Relaxed structures: GeO2

In GeO2, every Ge atom was replaced by Si, Ti, V or Sn. Each began in the structure of GeO2, and the atoms and the lattice relaxed within its symmetry.

TiO2 (P42/mnm), held on the lattice of GeO2, relaxed in PBEsol:
{"group": "P4_2/mnm", "cell": {"a": 4.428, "c": 2.884}, "sites": [["O", "4f", 0.1979, 0.8021, 0.5], ["Ti", "2a", 0, 0, 0]]}
